Relaxed structures: C12H16Cl4N2O6Pt

Hydrostatic pressure was applied to C12H16Cl4N2O6Pt. The atoms and the lattice relaxed at each pressure.

C12H16Cl4N2O6Pt (P-1), relaxed in r2SCAN+D3(BJ) (our DFT code):
{"group": "P-1", "cell": {"a": 6.897, "b": 8.447, "c": 8.768, "alpha": 87.06, "beta": 72.3, "gamma": 67.34}, "sites": [["C", "2i", 0.0872, 0.8079, 0.1894], ["C", "2i", 0.1153, 0.1215, 0.8623], ["C", "2i", 0.1418, 0.9133, 0.2715], ["C", "2i", 0.2165, 0.6328, 0.1608], ["C", "2i", 0.3257, 0.8411, 0.3218], ["C", "2i", 0.4006, 0.5674, 0.2125], ["Cl", "2i", 0.1209, 0.6211, 0.6642], ["Cl", "2i", 0.2909, 0.2389, 0.4843], ["H", "2i", 0.0417, 0.0495, 0.2974], ["H", "2i", 0.1726, 0.5488, 0.1012], ["H", "2i", 0.3138, 0.2272, 0.2113], ["H", "2i", 0.3469, 0.1881, 0.0307], ["H", "2i", 0.3528, 0.908, 0.875], ["H", "2i", 0.379, 0.9125, 0.3875], ["H", "2i", 0.4128, 0.3807, 0.673], ["H", "2i", 0.4903, 0.5668, 0.8037], ["N", "2i", 0.4495, 0.6725, 0.2892], ["O", "2i", 0.1822, 0.2166, 0.9123], ["O", "2i", 0.2083, 0.9536, 0.8472], ["O", "2i", 0.4224, 0.1994, 0.1055], ["Pt", "1g", 0, 0.5, 0.5]]}

C12H16Cl4N2O6Pt (P-1), relaxed in rVV10 (our DFT code):
{"group": "P-1", "cell": {"a": 6.932, "b": 8.466, "c": 8.817, "alpha": 87.32, "beta": 72.21, "gamma": 67.58}, "sites": [["C", "2i", 0.0871, 0.8074, 0.1897], ["C", "2i", 0.1144, 0.1229, 0.8623], ["C", "2i", 0.1411, 0.9134, 0.2729], ["C", "2i", 0.2168, 0.6319, 0.1606], ["C", "2i", 0.3246, 0.8417, 0.3235], ["C", "2i", 0.4007, 0.5667, 0.2122], ["Cl", "2i", 0.1233, 0.6236, 0.6652], ["Cl", "2i", 0.2937, 0.2357, 0.483], ["H", "2i", 0.0408, 0.0499, 0.2994], ["H", "2i", 0.1739, 0.5473, 0.1], ["H", "2i", 0.3137, 0.2266, 0.2126], ["H", "2i", 0.3449, 0.1897, 0.0304], ["H", "2i", 0.3524, 0.9083, 0.8759], ["H", "2i", 0.3768, 0.9141, 0.39], ["H", "2i", 0.4128, 0.3809, 0.6723], ["H", "2i", 0.49, 0.5678, 0.8053], ["N", "2i", 0.4494, 0.6724, 0.2898], ["O", "2i", 0.1817, 0.2193, 0.9122], ["O", "2i", 0.2075, 0.9534, 0.8478], ["O", "2i", 0.4216, 0.2012, 0.1053], ["Pt", "1g", 0, 0.5, 0.5]]}

C12H16Cl4N2O6Pt (P-1), relaxed in HSE06+D3(BJ) (our DFT code):
{"group": "P-1", "cell": {"a": 6.926, "b": 8.483, "c": 8.868, "alpha": 87.82, "beta": 74.07, "gamma": 66.85}, "sites": [["C", "2i", 0.0853, 0.8081, 0.1909], ["C", "2i", 0.1172, 0.1213, 0.8624], ["C", "2i", 0.1385, 0.9128, 0.2743], ["C", "2i", 0.2166, 0.634, 0.1606], ["C", "2i", 0.3227, 0.8404, 0.3252], ["C", "2i", 0.4003, 0.5688, 0.2131], ["Cl", "2i", 0.1231, 0.6186, 0.6633], ["Cl", "2i", 0.2889, 0.2392, 0.4839], ["H", "2i", 0.0377, 0.0488, 0.3006], ["H", "2i", 0.174, 0.5505, 0.0991], ["H", "2i", 0.3143, 0.2283, 0.2144], ["H", "2i", 0.3409, 0.1927, 0.0364], ["H", "2i", 0.3554, 0.9071, 0.8741], ["H", "2i", 0.375, 0.9117, 0.392], ["H", "2i", 0.4149, 0.381, 0.6696], ["H", "2i", 0.4894, 0.5651, 0.8041], ["N", "2i", 0.4471, 0.6729, 0.292], ["O", "2i", 0.1821, 0.2162, 0.9132], ["O", "2i", 0.2098, 0.9545, 0.8479], ["O", "2i", 0.4179, 0.202, 0.1108], ["Pt", "1g", 0, 0.5, 0.5]]}

C12H16Cl4N2O6Pt (P-1), relaxed in LDA (SIESTA):
{"group": "P-1", "cell": {"a": 6.862, "b": 8.097, "c": 8.167, "alpha": 86.25, "beta": 67.34, "gamma": 72.09}, "sites": [["C", "2i", 0.0803, 0.1863, 0.7996], ["C", "2i", 0.1228, 0.8711, 0.1268], ["C", "2i", 0.1381, 0.2703, 0.9119], ["C", "2i", 0.2072, 0.1638, 0.6154], ["C", "2i", 0.3275, 0.3234, 0.8376], ["C", "2i", 0.4007, 0.2141, 0.5503], ["Cl", "2i", 0.1186, 0.6743, 0.6265], ["Cl", "2i", 0.2916, 0.4855, 0.2335], ["H", "2i", 0.0344, 0.2942, 0.0583], ["H", "2i", 0.159, 0.101, 0.5251], ["H", "2i", 0.3283, 0.2267, 0.2111], ["H", "2i", 0.3295, 0.0151, 0.1921], ["H", "2i", 0.3849, 0.3927, 0.9157], ["H", "2i", 0.393, 0.8957, 0.8971], ["H", "2i", 0.3966, 0.6756, 0.3948], ["H", "2i", 0.4845, 0.803, 0.593], ["N", "2i", 0.4539, 0.2894, 0.662], ["O", "2i", 0.1855, 0.9209, 0.2361], ["O", "2i", 0.2174, 0.8648, 0.9571], ["O", "2i", 0.4236, 0.1019, 0.1886], ["Pt", "1g", 0, 0.5, 0.5]]}

C12H16Cl4N2O6Pt (P-1), at 2 GPa, relaxed in r2SCAN+D3(BJ) (our DFT code):
{"group": "P-1", "cell": {"a": 6.771, "b": 8.073, "c": 8.463, "alpha": 86.03, "beta": 70.41, "gamma": 68.81}, "sites": [["C", "2i", 0.0949, 0.8005, 0.186], ["C", "2i", 0.1088, 0.1296, 0.8644], ["C", "2i", 0.1466, 0.9102, 0.2729], ["C", "2i", 0.226, 0.6209, 0.1543], ["C", "2i", 0.3309, 0.838, 0.3239], ["C", "2i", 0.4112, 0.556, 0.2065], ["Cl", "2i", 0.1177, 0.6288, 0.6688], ["Cl", "2i", 0.2952, 0.2362, 0.4846], ["H", "2i", 0.0433, 0.0495, 0.3022], ["H", "2i", 0.1829, 0.5337, 0.0915], ["H", "2i", 0.316, 0.2175, 0.2131], ["H", "2i", 0.3494, 0.1821, 0.0249], ["H", "2i", 0.3512, 0.9136, 0.8743], ["H", "2i", 0.3822, 0.9124, 0.3934], ["H", "2i", 0.4036, 0.3878, 0.6752], ["H", "2i", 0.4775, 0.5813, 0.8119], ["N", "2i", 0.4578, 0.6655, 0.2869], ["O", "2i", 0.1725, 0.2298, 0.9194], ["O", "2i", 0.2076, 0.9569, 0.8431], ["O", "2i", 0.4286, 0.1868, 0.1022], ["Pt", "1g", 0, 0.5, 0.5]]}

C12H16Cl4N2O6Pt (P-1), at 2 GPa, relaxed in rVV10 (our DFT code):
{"group": "P-1", "cell": {"a": 6.807, "b": 8.102, "c": 8.504, "alpha": 86.53, "beta": 70.5, "gamma": 69.28}, "sites": [["C", "2i", 0.0953, 0.7995, 0.1864], ["C", "2i", 0.1067, 0.1321, 0.8648], ["C", "2i", 0.146, 0.9094, 0.2755], ["C", "2i", 0.2263, 0.6201, 0.1539], ["C", "2i", 0.3291, 0.8382, 0.3274], ["C", "2i", 0.4109, 0.5558, 0.2062], ["Cl", "2i", 0.1205, 0.6316, 0.6704], ["Cl", "2i", 0.2961, 0.2337, 0.4842], ["H", "2i", 0.0427, 0.0486, 0.3057], ["H", "2i", 0.1841, 0.5324, 0.0896], ["H", "2i", 0.3192, 0.2154, 0.2153], ["H", "2i", 0.3476, 0.1836, 0.0257], ["H", "2i", 0.3488, 0.9157, 0.8754], ["H", "2i", 0.3789, 0.9132, 0.3985], ["H", "2i", 0.4045, 0.3873, 0.6733], ["H", "2i", 0.4778, 0.5812, 0.8138], ["N", "2i", 0.4572, 0.6658, 0.2884], ["O", "2i", 0.1708, 0.2336, 0.9205], ["O", "2i", 0.2055, 0.9583, 0.8435], ["O", "2i", 0.4297, 0.1874, 0.1023], ["Pt", "1g", 0, 0.5, 0.5]]}

C12H16Cl4N2O6Pt (P-1), at 2 GPa, relaxed in HSE06+D3(BJ) (our DFT code):
{"group": "P-1", "cell": {"a": 6.78, "b": 8.074, "c": 8.512, "alpha": 86.59, "beta": 71.66, "gamma": 68.55}, "sites": [["C", "2i", 0.0937, 0.8, 0.1876], ["C", "2i", 0.1098, 0.1304, 0.8646], ["C", "2i", 0.1433, 0.9096, 0.2762], ["C", "2i", 0.2273, 0.6214, 0.1535], ["C", "2i", 0.3273, 0.8374, 0.3282], ["C", "2i", 0.4118, 0.5569, 0.2068], ["Cl", "2i", 0.1184, 0.6279, 0.6685], ["Cl", "2i", 0.2937, 0.2364, 0.4842], ["H", "2i", 0.0391, 0.0489, 0.3058], ["H", "2i", 0.1856, 0.5343, 0.0889], ["H", "2i", 0.3178, 0.218, 0.2154], ["H", "2i", 0.3451, 0.1861, 0.029], ["H", "2i", 0.3519, 0.9138, 0.8747], ["H", "2i", 0.377, 0.912, 0.3992], ["H", "2i", 0.4059, 0.3875, 0.6714], ["H", "2i", 0.4754, 0.5802, 0.8128], ["N", "2i", 0.4553, 0.6659, 0.2902], ["O", "2i", 0.1725, 0.2311, 0.9191], ["O", "2i", 0.2073, 0.9585, 0.8451], ["O", "2i", 0.4262, 0.188, 0.1057], ["Pt", "1g", 0, 0.5, 0.5]]}

C12H16Cl4N2O6Pt (P-1), at 2 GPa, relaxed in LDA (SIESTA):
{"group": "P-1", "cell": {"a": 6.73, "b": 7.921, "c": 7.962, "alpha": 85.23, "beta": 70.14, "gamma": 68.5}, "sites": [["C", "2i", 0.0858, 0.7982, 0.1852], ["C", "2i", 0.1186, 0.1281, 0.8707], ["C", "2i", 0.14, 0.9124, 0.2744], ["C", "2i", 0.2142, 0.6109, 0.1598], ["C", "2i", 0.329, 0.8373, 0.3286], ["C", "2i", 0.4086, 0.5457, 0.2105], ["Cl", "2i", 0.1176, 0.6314, 0.6752], ["Cl", "2i", 0.2959, 0.2321, 0.4859], ["H", "2i", 0.0332, 0.0606, 0.3018], ["H", "2i", 0.1676, 0.5191, 0.0933], ["H", "2i", 0.3241, 0.2089, 0.2266], ["H", "2i", 0.3265, 0.1916, 0.0109], ["H", "2i", 0.3836, 0.9166, 0.4023], ["H", "2i", 0.3915, 0.3973, 0.674], ["H", "2i", 0.3943, 0.8979, 0.8959], ["H", "2i", 0.4743, 0.5996, 0.8089], ["N", "2i", 0.459, 0.6597, 0.29], ["O", "2i", 0.1785, 0.2413, 0.9247], ["O", "2i", 0.2187, 0.9555, 0.8588], ["O", "2i", 0.4245, 0.1845, 0.0984], ["Pt", "1g", 0, 0.5, 0.5]]}

C12H16Cl4N2O6Pt (P-1), at 4 GPa, relaxed in r2SCAN+D3(BJ) (our DFT code):
{"group": "P-1", "cell": {"a": 6.679, "b": 7.868, "c": 8.296, "alpha": 85.58, "beta": 69.26, "gamma": 69.57}, "sites": [["C", "2i", 0.0978, 0.7978, 0.1852], ["C", "2i", 0.1066, 0.1325, 0.8649], ["C", "2i", 0.1469, 0.9099, 0.2758], ["C", "2i", 0.2301, 0.6154, 0.1518], ["C", "2i", 0.3311, 0.8375, 0.3279], ["C", "2i", 0.416, 0.5505, 0.2049], ["Cl", "2i", 0.1166, 0.6323, 0.672], ["Cl", "2i", 0.2989, 0.2345, 0.4842], ["H", "2i", 0.0409, 0.0509, 0.3072], ["H", "2i", 0.1876, 0.5264, 0.0869], ["H", "2i", 0.3141, 0.2141, 0.2136], ["H", "2i", 0.3507, 0.1796, 0.0207], ["H", "2i", 0.3523, 0.9148, 0.8737], ["H", "2i", 0.3806, 0.9133, 0.4003], ["H", "2i", 0.4002, 0.3907, 0.6738], ["H", "2i", 0.4711, 0.5887, 0.8145], ["N", "2i", 0.4607, 0.6627, 0.2879], ["O", "2i", 0.1687, 0.2357, 0.9227], ["O", "2i", 0.2088, 0.957, 0.8404], ["O", "2i", 0.4307, 0.1815, 0.1], ["Pt", "1g", 0, 0.5, 0.5]]}

C12H16Cl4N2O6Pt (P-1), at 4 GPa, relaxed in rVV10 (our DFT code):
{"group": "P-1", "cell": {"a": 6.711, "b": 7.908, "c": 8.348, "alpha": 86.14, "beta": 69.21, "gamma": 69.98}, "sites": [["C", "2i", 0.0982, 0.7973, 0.186], ["C", "2i", 0.1048, 0.1345, 0.8646], ["C", "2i", 0.1463, 0.9095, 0.2786], ["C", "2i", 0.2302, 0.615, 0.1521], ["C", "2i", 0.3291, 0.8378, 0.3317], ["C", "2i", 0.4156, 0.5506, 0.2052], ["Cl", "2i", 0.1183, 0.6347, 0.6742], ["Cl", "2i", 0.3013, 0.2326, 0.4828], ["H", "2i", 0.0404, 0.0504, 0.3107], ["H", "2i", 0.1886, 0.5256, 0.0859], ["H", "2i", 0.3152, 0.2126, 0.2144], ["H", "2i", 0.3501, 0.9166, 0.8741], ["H", "2i", 0.3501, 0.1805, 0.0202], ["H", "2i", 0.3769, 0.9141, 0.4058], ["H", "2i", 0.4012, 0.3901, 0.6715], ["H", "2i", 0.4714, 0.5884, 0.8157], ["N", "2i", 0.46, 0.6631, 0.2898], ["O", "2i", 0.1675, 0.239, 0.9226], ["O", "2i", 0.2071, 0.958, 0.8402], ["O", "2i", 0.4316, 0.1818, 0.0994], ["Pt", "1g", 0, 0.5, 0.5]]}

C12H16Cl4N2O6Pt (P-1), at 4 GPa, relaxed in HSE06+D3(BJ) (our DFT code):
{"group": "P-1", "cell": {"a": 6.677, "b": 7.859, "c": 8.331, "alpha": 85.97, "beta": 70.19, "gamma": 69.37}, "sites": [["C", "2i", 0.0975, 0.797, 0.1863], ["C", "2i", 0.1071, 0.1333, 0.8653], ["C", "2i", 0.1447, 0.909, 0.2783], ["C", "2i", 0.2323, 0.6154, 0.1507], ["C", "2i", 0.3289, 0.8366, 0.3312], ["C", "2i", 0.4176, 0.551, 0.2047], ["Cl", "2i", 0.1168, 0.6326, 0.6707], ["Cl", "2i", 0.298, 0.235, 0.4843], ["H", "2i", 0.0379, 0.0502, 0.3099], ["H", "2i", 0.1908, 0.5265, 0.0845], ["H", "2i", 0.3154, 0.2148, 0.2158], ["H", "2i", 0.3471, 0.1827, 0.0246], ["H", "2i", 0.3526, 0.915, 0.8739], ["H", "2i", 0.3768, 0.9128, 0.405], ["H", "2i", 0.4014, 0.3909, 0.6706], ["H", "2i", 0.468, 0.5881, 0.8157], ["N", "2i", 0.4595, 0.6627, 0.2904], ["O", "2i", 0.1682, 0.2368, 0.9229], ["O", "2i", 0.2082, 0.9585, 0.8421], ["O", "2i", 0.4286, 0.1819, 0.1033], ["Pt", "1g", 0, 0.5, 0.5]]}

C12H16Cl4N2O6Pt (P-1), at 4 GPa, relaxed in LDA (SIESTA):
{"group": "P-1", "cell": {"a": 6.657, "b": 7.762, "c": 7.844, "alpha": 84.62, "beta": 69.04, "gamma": 69.17}, "sites": [["C", "2i", 0.0889, 0.798, 0.1852], ["C", "2i", 0.1164, 0.1279, 0.8695], ["C", "2i", 0.1412, 0.9133, 0.2776], ["C", "2i", 0.2173, 0.6083, 0.1588], ["C", "2i", 0.3298, 0.8374, 0.333], ["C", "2i", 0.4132, 0.543, 0.209], ["Cl", "2i", 0.117, 0.6337, 0.6774], ["Cl", "2i", 0.299, 0.2312, 0.4855], ["H", "2i", 0.0325, 0.0628, 0.3072], ["H", "2i", 0.1716, 0.5159, 0.0895], ["H", "2i", 0.3223, 0.2073, 0.2261], ["H", "2i", 0.326, 0.1908, 0.0073], ["H", "2i", 0.3826, 0.9172, 0.4099], ["H", "2i", 0.3882, 0.3989, 0.6728], ["H", "2i", 0.3941, 0.8979, 0.8958], ["H", "2i", 0.4682, 0.6035, 0.812], ["N", "2i", 0.462, 0.6584, 0.2911], ["O", "2i", 0.1747, 0.2434, 0.9263], ["O", "2i", 0.2201, 0.9533, 0.8539], ["O", "2i", 0.426, 0.1827, 0.0954], ["Pt", "1g", 0, 0.5, 0.5]]}

C12H16Cl4N2O6Pt (P-1), at 8 GPa, relaxed in r2SCAN+D3(BJ) (our DFT code):
{"group": "P-1", "cell": {"a": 6.559, "b": 7.619, "c": 8.054, "alpha": 85.18, "beta": 67.94, "gamma": 70.52}, "sites": [["C", "2i", 0.1013, 0.7955, 0.1841], ["C", "2i", 0.1046, 0.1348, 0.8651], ["C", "2i", 0.1477, 0.9104, 0.2797], ["C", "2i", 0.2337, 0.6091, 0.1496], ["C", "2i", 0.3314, 0.8374, 0.3339], ["C", "2i", 0.4208, 0.5443, 0.2039], ["Cl", "2i", 0.1166, 0.6358, 0.6768], ["Cl", "2i", 0.3032, 0.2324, 0.4835], ["H", "2i", 0.0388, 0.0538, 0.3135], ["H", "2i", 0.191, 0.5182, 0.0819], ["H", "2i", 0.3123, 0.2093, 0.2148], ["H", "2i", 0.3524, 0.1778, 0.0148], ["H", "2i", 0.3541, 0.9147, 0.8735], ["H", "2i", 0.3789, 0.9147, 0.4106], ["H", "2i", 0.396, 0.3942, 0.671], ["H", "2i", 0.4645, 0.5974, 0.8165], ["N", "2i", 0.464, 0.6597, 0.2899], ["O", "2i", 0.1658, 0.2421, 0.9257], ["O", "2i", 0.2106, 0.9558, 0.837], ["O", "2i", 0.4335, 0.1771, 0.097], ["Pt", "1g", 0, 0.5, 0.5]]}

C12H16Cl4N2O6Pt (P-1), at 8 GPa, relaxed in LDA (SIESTA):
{"group": "P-1", "cell": {"a": 6.563, "b": 7.541, "c": 7.649, "alpha": 83.98, "beta": 67.8, "gamma": 70.05}, "sites": [["C", "2i", 0.0929, 0.7973, 0.1861], ["C", "2i", 0.1135, 0.1281, 0.8672], ["C", "2i", 0.1435, 0.9145, 0.2825], ["C", "2i", 0.2201, 0.6036, 0.1592], ["C", "2i", 0.3308, 0.8371, 0.3403], ["C", "2i", 0.4193, 0.5385, 0.2073], ["Cl", "2i", 0.1171, 0.6365, 0.6815], ["Cl", "2i", 0.3029, 0.2298, 0.4848], ["H", "2i", 0.0327, 0.066, 0.3142], ["H", "2i", 0.1761, 0.5103, 0.0852], ["H", "2i", 0.3227, 0.2028, 0.2255], ["H", "2i", 0.3291, 0.1893, 0.0027], ["H", "2i", 0.3812, 0.9176, 0.4219], ["H", "2i", 0.383, 0.4014, 0.6709], ["H", "2i", 0.3889, 0.8987, 0.8956], ["H", "2i", 0.4594, 0.6097, 0.8166], ["N", "2i", 0.4661, 0.6561, 0.2932], ["O", "2i", 0.1712, 0.2462, 0.9273], ["O", "2i", 0.2208, 0.9502, 0.8472], ["O", "2i", 0.431, 0.1795, 0.0909], ["Pt", "1g", 0, 0.5, 0.5]]}
